Monoclinic Na6BiSbO8 from first principles

The starting structure is that of Li3SbO4 (P2/c), with half of the Sb replaced by Bi and Li replaced by Na in one ordered arrangement.

Method
Structure relaxed by PBEsol in the program VASP. Also run on that structure: the hybrid HSE06@PBE (GPAW). Relaxed separately: the machine-learned potential SevenNet-0.

Computing times, on virtual CPUs of a shared server
Method | k-points | One run
PBEsol (VASP) | 5×4×5 | not given
HSE06@PBE (GPAW) | 3×2×3 | 6 min on 4 CPUs
SevenNet-0 | n/a | under 1 s on 1 CPU
One run is the wall time to compute the 16-atom cell from scratch, at fixed geometry with those k-points, plus any analysis of its bands, orbitals and charges, which differs between methods.

Spin-orbit coupling is left out of the properties listed below, though the crystal holds Bi.

Structure
{"space_group": "P2 (No. 3)", "abc_angstrom": [5.568, 6.657, 5.838], "angles": [90, 109.71, 90], "sites": [["O", "2e", 0.7373, 0.0913, 0.2017], ["O", "2e", 0.7109, 0.6641, 0.2262], ["O", "2e", 0.2159, 0.3436, 0.2385], ["O", "2e", 0.2616, 0.8936, 0.2031], ["Na", "1b", 0, 0.4069, 0.5], ["Na", "1d", 0.5, 0.6117, 0.5], ["Na", "1a", 0, 0.6175, 0], ["Na", "1c", 0.5, 0.3845, 0], ["Na", "1d", 0.5, 0.126, 0.5], ["Na", "1b", 0, 0.8722, 0.5], ["Sb", "1c", 0.5, 0.8643, 0], ["Bi", "1a", 0, 0.1318, 0]]}

Stability
At 0 K, SevenNet-0 finds no imaginary vibration at the zone centre.

Properties
Property | PBEsol | HSE06@PBE | SevenNet-0
Band gap (eV) | 1.34 | 2.92 | n/a
Formation energy (eV/atom) | −1.589 | n/a | −1.548
Volume per atom (Å³) | 12.73 | n/a | 13.23
Bulk modulus (GPa) | n/a | n/a | 63

In PBEsol the gap is direct; the valence edge is mainly O p; the conduction edge is mainly O p and Bi s. In GPAW, PBEsol gives a band gap of 1.46 eV.